Relaxed structures: YPd5Ga

In YPd5Ga, one Ga atom in 4 was replaced by Al, Cd or Sn. All runs used one cell of 28 atoms, in which the atoms and the lattice relaxed.

YPd5Ga (P4/mmm), relaxed in r2SCAN+SOC:
{"group": "P4/mmm", "cell": {"a": 4.084, "c": 7.067}, "sites": [["Ga", "1d", 0.5, 0.5, 0.5], ["Pd", "1c", 0.5, 0.5, 0], ["Pd", "4i", 0, 0.5, 0.2919], ["Y", "1a", 0, 0, 0]]}

YPd5Ga (P4/mmm), relaxed in HSE06:
{"group": "P4/mmm", "cell": {"a": 4.092, "c": 7.061}, "sites": [["Ga", "1d", 0.5, 0.5, 0.5], ["Pd", "1c", 0.5, 0.5, 0], ["Pd", "4i", 0, 0.5, 0.2916], ["Y", "1a", 0, 0, 0]]}

YPd5Ga (P4/mmm), relaxed in HISS:
{"group": "P4/mmm", "cell": {"a": 4.09, "c": 7.043}, "sites": [["Ga", "1d", 0.5, 0.5, 0.5], ["Pd", "1c", 0.5, 0.5, 0], ["Pd", "4i", 0, 0.5, 0.2921], ["Y", "1a", 0, 0, 0]]}

Al substituting for Ga in YPd5Ga (P4/mmm), 1 in 4, relaxed in r2SCAN:
{"group": "I4/mmm", "cell": {"a": 8.168, "c": 14.123}, "sites": [["Al", "2b", 0, 0, 0.5], ["Ga", "2a", 0, 0, 0], ["Ga", "4c", 0, 0.5, 0], ["Pd", "4d", 0, 0.5, 0.25], ["Pd", "4e", 0, 0, 0.2509], ["Pd", "16n", 0, 0.2492, 0.3966], ["Pd", "16n", 0, 0.25, 0.1041], ["Y", "8f", 0.25, 0.25, 0.25]]}

Al substituting for Ga in YPd5Ga (P4/mmm), 1 in 4, relaxed in PBEsol:
{"group": "I4/mmm", "cell": {"a": 8.103, "c": 14.025}, "sites": [["Al", "2b", 0, 0, 0.5], ["Ga", "2a", 0, 0, 0], ["Ga", "4c", 0, 0.5, 0], ["Pd", "4d", 0, 0.5, 0.25], ["Pd", "4e", 0, 0, 0.2508], ["Pd", "16n", 0, 0.2493, 0.3961], ["Pd", "16n", 0, 0.2499, 0.1045], ["Y", "8f", 0.25, 0.25, 0.25]]}

Al substituting for Ga in YPd5Ga (P4/mmm), 1 in 4, relaxed in r2SCAN+SOC:
{"group": "I4/mmm", "cell": {"a": 8.168, "c": 14.121}, "sites": [["Al", "2b", 0, 0, 0.5], ["Ga", "2a", 0, 0, 0], ["Ga", "4c", 0, 0.5, 0], ["Pd", "4d", 0, 0.5, 0.25], ["Pd", "4e", 0, 0, 0.2509], ["Pd", "16n", 0, 0.2492, 0.3966], ["Pd", "16n", 0, 0.25, 0.1041], ["Y", "8f", 0.25, 0.25, 0.25]]}

Al substituting for Ga in YPd5Ga (P4/mmm), 1 in 4, relaxed in HSE06:
{"group": "I4/mmm", "cell": {"a": 8.18, "c": 14.113}, "sites": [["Al", "2b", 0, 0, 0.5], ["Ga", "2a", 0, 0, 0], ["Ga", "4c", 0, 0.5, 0], ["Pd", "4d", 0, 0.5, 0.25], ["Pd", "4e", 0, 0, 0.2506], ["Pd", "16n", 0, 0.2489, 0.3965], ["Pd", "16n", 0, 0.2501, 0.1042], ["Y", "8f", 0.25, 0.25, 0.25]]}

Al substituting for Ga in YPd5Ga (P4/mmm), 1 in 4, relaxed in HISS:
{"group": "I4/mmm", "cell": {"a": 8.176, "c": 14.08}, "sites": [["Al", "2b", 0, 0, 0.5], ["Ga", "2a", 0, 0, 0], ["Ga", "4c", 0, 0.5, 0], ["Pd", "4d", 0, 0.5, 0.25], ["Pd", "4e", 0, 0, 0.2506], ["Pd", "16n", 0, 0.249, 0.3967], ["Pd", "16n", 0, 0.2501, 0.104], ["Y", "8f", 0.25, 0.25, 0.25]]}

Cd substituting for Ga in YPd5Ga (P4/mmm), 1 in 4, relaxed in r2SCAN:
{"group": "I4/mmm", "cell": {"a": 8.222, "c": 14.233}, "sites": [["Cd", "2b", 0, 0, 0.5], ["Ga", "2a", 0, 0, 0], ["Ga", "4c", 0, 0.5, 0], ["Pd", "4d", 0, 0.5, 0.25], ["Pd", "4e", 0, 0, 0.2522], ["Pd", "16n", 0, 0.2482, 0.1041], ["Pd", "16n", 0, 0.2591, 0.3909], ["Y", "8f", 0.25, 0.25, 0.25]]}

Cd substituting for Ga in YPd5Ga (P4/mmm), 1 in 4, relaxed in PBEsol:
{"group": "I4/mmm", "cell": {"a": 8.143, "c": 14.16}, "sites": [["Cd", "2b", 0, 0, 0.5], ["Ga", "2a", 0, 0, 0], ["Ga", "4c", 0, 0.5, 0], ["Pd", "4d", 0, 0.5, 0.25], ["Pd", "4e", 0, 0, 0.2519], ["Pd", "16n", 0, 0.2484, 0.1046], ["Pd", "16n", 0, 0.2585, 0.3906], ["Y", "8f", 0.25, 0.25, 0.25]]}

Cd substituting for Ga in YPd5Ga (P4/mmm), 1 in 4, relaxed in r2SCAN+SOC:
{"group": "I4/mmm", "cell": {"a": 8.221, "c": 14.233}, "sites": [["Cd", "2b", 0, 0, 0.5], ["Ga", "2a", 0, 0, 0], ["Ga", "4c", 0, 0.5, 0], ["Pd", "4d", 0, 0.5, 0.25], ["Pd", "4e", 0, 0, 0.2522], ["Pd", "16n", 0, 0.2482, 0.1041], ["Pd", "16n", 0, 0.2591, 0.391], ["Y", "8f", 0.25, 0.25, 0.25]]}

Cd substituting for Ga in YPd5Ga (P4/mmm), 1 in 4, relaxed in HSE06:
{"group": "I4/mmm", "cell": {"a": 8.242, "c": 14.221}, "sites": [["Cd", "2b", 0, 0, 0.5], ["Ga", "2a", 0, 0, 0], ["Ga", "4c", 0, 0.5, 0], ["Pd", "4d", 0, 0.5, 0.25], ["Pd", "4e", 0, 0, 0.252], ["Pd", "16n", 0, 0.2482, 0.1043], ["Pd", "16n", 0, 0.2592, 0.3907], ["Y", "8f", 0.25, 0.25, 0.25]]}

Cd substituting for Ga in YPd5Ga (P4/mmm), 1 in 4, relaxed in HISS:
{"group": "I4/mmm", "cell": {"a": 8.244, "c": 14.172}, "sites": [["Cd", "2b", 0, 0, 0.5], ["Ga", "2a", 0, 0, 0], ["Ga", "4c", 0, 0.5, 0], ["Pd", "4d", 0, 0.5, 0.25], ["Pd", "4e", 0, 0, 0.252], ["Pd", "16n", 0, 0.2482, 0.1041], ["Pd", "16n", 0, 0.2594, 0.391], ["Y", "8f", 0.25, 0.25, 0.25]]}

Sn substituting for Ga in YPd5Ga (P4/mmm), 1 in 4, relaxed in r2SCAN:
{"group": "I4/mmm", "cell": {"a": 8.196, "c": 14.29}, "sites": [["Ga", "2a", 0, 0, 0], ["Ga", "4c", 0, 0.5, 0], ["Pd", "4d", 0, 0.5, 0.25], ["Pd", "4e", 0, 0, 0.25], ["Pd", "16n", 0, 0.2488, 0.1042], ["Pd", "16n", 0, 0.2574, 0.3925], ["Sn", "2b", 0, 0, 0.5], ["Y", "8f", 0.25, 0.25, 0.25]]}

Sn substituting for Ga in YPd5Ga (P4/mmm), 1 in 4, relaxed in PBEsol:
{"group": "I4/mmm", "cell": {"a": 8.132, "c": 14.184}, "sites": [["Ga", "2a", 0, 0, 0], ["Ga", "4c", 0, 0.5, 0], ["Pd", "4d", 0, 0.5, 0.25], ["Pd", "4e", 0, 0, 0.2499], ["Pd", "16n", 0, 0.2489, 0.1046], ["Pd", "16n", 0, 0.2571, 0.392], ["Sn", "2b", 0, 0, 0.5], ["Y", "8f", 0.25, 0.25, 0.25]]}

Sn substituting for Ga in YPd5Ga (P4/mmm), 1 in 4, relaxed in r2SCAN+SOC:
{"group": "I4/mmm", "cell": {"a": 8.194, "c": 14.293}, "sites": [["Ga", "2a", 0, 0, 0], ["Ga", "4c", 0, 0.5, 0], ["Pd", "4d", 0, 0.5, 0.25], ["Pd", "4e", 0, 0, 0.25], ["Pd", "16n", 0, 0.2489, 0.1042], ["Pd", "16n", 0, 0.2574, 0.3926], ["Sn", "2b", 0, 0, 0.5], ["Y", "8f", 0.25, 0.25, 0.25]]}

Sn substituting for Ga in YPd5Ga (P4/mmm), 1 in 4, relaxed in HSE06:
{"group": "I4/mmm", "cell": {"a": 8.217, "c": 14.239}, "sites": [["Ga", "2a", 0, 0, 0], ["Ga", "4c", 0, 0.5, 0], ["Pd", "4d", 0, 0.5, 0.25], ["Pd", "4e", 0, 0, 0.2502], ["Pd", "16n", 0, 0.2489, 0.1045], ["Pd", "16n", 0, 0.2569, 0.3928], ["Sn", "2b", 0, 0, 0.5], ["Y", "8f", 0.25, 0.25, 0.25]]}

Sn substituting for Ga in YPd5Ga (P4/mmm), 1 in 4, relaxed in HISS:
{"group": "I4/mmm", "cell": {"a": 8.215, "c": 14.194}, "sites": [["Ga", "2a", 0, 0, 0], ["Ga", "4c", 0, 0.5, 0], ["Pd", "4d", 0, 0.5, 0.25], ["Pd", "4e", 0, 0, 0.2504], ["Pd", "16n", 0, 0.2489, 0.1042], ["Pd", "16n", 0, 0.2569, 0.3932], ["Sn", "2b", 0, 0, 0.5], ["Y", "8f", 0.25, 0.25, 0.25]]}
